Relaxed structures: MoNi2

Films of MoNi2 with (001) faces were cut to different thicknesses. Each has the bulk's composition, and bare surfaces. The in-plane lattice was held at the bulk's, and all atoms relaxed.

MoNi2 (I4/mmm), relaxed in r2SCAN (VASP):
{"group": "I4/mmm", "cell": {"a": 2.595, "c": 10.788}, "sites": [["Mo", "2a", 0, 0, 0], ["Ni", "4e", 0, 0, 0.3265]]}

MoNi2 (I4/mmm), relaxed in PBEsol (GPAW):
{"group": "I4/mmm", "cell": {"a": 2.586, "c": 10.729}, "sites": [["Mo", "2a", 0, 0, 0], ["Ni", "4e", 0, 0, 0.3273]]}

MoNi2 (I4/mmm), relaxed in vdW-DF3-opt1 (Quantum ESPRESSO):
{"group": "I4/mmm", "cell": {"a": 2.589, "c": 10.745}, "sites": [["Mo", "2a", 0, 0, 0], ["Ni", "4e", 0, 0, 0.327]]}

The (001) surface of MoNi2 (I4/mmm), 5.4 Å film, relaxed in r2SCAN (VASP):
3
Lattice="2.5949 0 0 0 2.5949 0 0 0 16.7103" pbc="T T F"
Ni 0 0 6.573
Mo 1.297 1.297 8.355
Ni 0 0 10.137

The (001) surface of MoNi2 (I4/mmm), 5.4 Å film, relaxed in PBEsol (GPAW):
3
Lattice="2.5855 0 0 0 2.5855 0 0 0 16.7103" pbc="T T F"
Ni 0 0 6.589
Mo 1.293 1.293 8.355
Ni 0 0 10.121

The (001) surface of MoNi2 (I4/mmm), 5.4 Å film, relaxed in vdW-DF3-opt1 (Quantum ESPRESSO):
3
Lattice="2.5891 0 0 0 2.5891 0 0 0 16.7103" pbc="T T F"
Ni 0 0 6.584
Mo 1.295 1.295 8.355
Ni 0 0 10.126

The (001) surface of MoNi2 (I4/mmm), 10.7 Å film, relaxed in r2SCAN (VASP):
6
Lattice="2.5949 0 0 0 2.5949 0 0 0 22.0789" pbc="T T F"
Ni 0 0 6.548
Mo 1.297 1.297 8.336
Ni 0 0 10.21
Ni 1.297 1.297 11.869
Mo 0 0 13.743
Ni 1.297 1.297 15.531

The (001) surface of MoNi2 (I4/mmm), 10.7 Å film, relaxed in PBEsol (GPAW):
6
Lattice="2.5855 0 0 0 2.5855 0 0 0 22.0789" pbc="T T F"
Ni 0 0 6.585
Mo 1.293 1.293 8.354
Ni 0 0 10.208
Ni 1.293 1.293 11.871
Mo 0 0 13.725
Ni 1.293 1.293 15.494

The (001) surface of MoNi2 (I4/mmm), 10.7 Å film, relaxed in vdW-DF3-opt1 (Quantum ESPRESSO):
6
Lattice="2.5891 0 0 0 2.5891 0 0 0 22.0789" pbc="T T F"
Ni 0 0 6.577
Mo 1.295 1.295 8.354
Ni 0 0 10.21
Ni 1.295 1.295 11.869
Mo 0 0 13.725
Ni 1.295 1.295 15.502

The (001) surface of MoNi2 (I4/mmm), 16.1 Å film, relaxed in r2SCAN (VASP):
9
Lattice="2.5949 0 0 0 2.5949 0 0 0 27.4476" pbc="T T F"
Ni 0 0 6.538
Mo 1.297 1.297 8.327
Ni 0 0 10.2
Ni 1.297 1.297 11.855
Mo 0 0 13.724
Ni 1.297 1.297 15.593
Ni 0 0 17.247
Mo 1.297 1.297 19.12
Ni 0 0 20.91

The (001) surface of MoNi2 (I4/mmm), 16.1 Å film, relaxed in PBEsol (GPAW):
9
Lattice="2.5855 0 0 0 2.5855 0 0 0 27.4476" pbc="T T F"
Ni 0 0 6.583
Mo 1.293 1.293 8.355
Ni 0 0 10.209
Ni 1.293 1.293 11.873
Mo 0 0 13.724
Ni 1.293 1.293 15.574
Ni 0 0 17.238
Mo 1.293 1.293 19.093
Ni 0 0 20.865

The (001) surface of MoNi2 (I4/mmm), 16.1 Å film, relaxed in vdW-DF3-opt1 (Quantum ESPRESSO):
9
Lattice="2.5891 0 0 0 2.5891 0 0 0 27.4476" pbc="T T F"
Ni 0 0 6.57
Mo 1.295 1.295 8.348
Ni 0 0 10.208
Ni 1.295 1.295 11.869
Mo 0 0 13.724
Ni 1.295 1.295 15.579
Ni 0 0 17.24
Mo 1.295 1.295 19.1
Ni 0 0 20.878

The (001) surface of MoNi2 (I4/mmm), 21.5 Å film, relaxed in r2SCAN (VASP):
12
Lattice="2.5949 0 0 0 2.5949 0 0 0 32.8162" pbc="T T F"
Ni 0 0 6.536
Mo 1.297 1.297 8.324
Ni 0 0 10.196
Ni 1.297 1.297 11.848
Mo 0 0 13.715
Ni 1.297 1.297 15.584
Ni 0 0 17.233
Mo 1.297 1.297 19.101
Ni 0 0 20.969
Ni 1.297 1.297 22.62
Mo 0 0 24.492
Ni 1.297 1.297 26.28

The (001) surface of MoNi2 (I4/mmm), 21.5 Å film, relaxed in PBEsol (GPAW):
12
Lattice="2.5855 0 0 0 2.5855 0 0 0 32.8162" pbc="T T F"
Ni 0 0 6.583
Mo 1.293 1.293 8.354
Ni 0 0 10.209
Ni 1.293 1.293 11.873
Mo 0 0 13.725
Ni 1.293 1.293 15.577
Ni 0 0 17.239
Mo 1.293 1.293 19.091
Ni 0 0 20.943
Ni 1.293 1.293 22.607
Mo 0 0 24.462
Ni 1.293 1.293 26.233

The (001) surface of MoNi2 (I4/mmm), 21.5 Å film, relaxed in vdW-DF3-opt1 (Quantum ESPRESSO):
12
Lattice="2.5891 0 0 0 2.5891 0 0 0 32.8162" pbc="T T F"
Ni 0 0 6.56
Mo 1.295 1.295 8.337
Ni 0 0 10.197
Ni 1.295 1.295 11.86
Mo 0 0 13.718
Ni 1.295 1.295 15.577
Ni 0 0 17.239
Mo 1.295 1.295 19.099
Ni 0 0 20.956
Ni 1.295 1.295 22.619
Mo 0 0 24.479
Ni 1.295 1.295 26.256
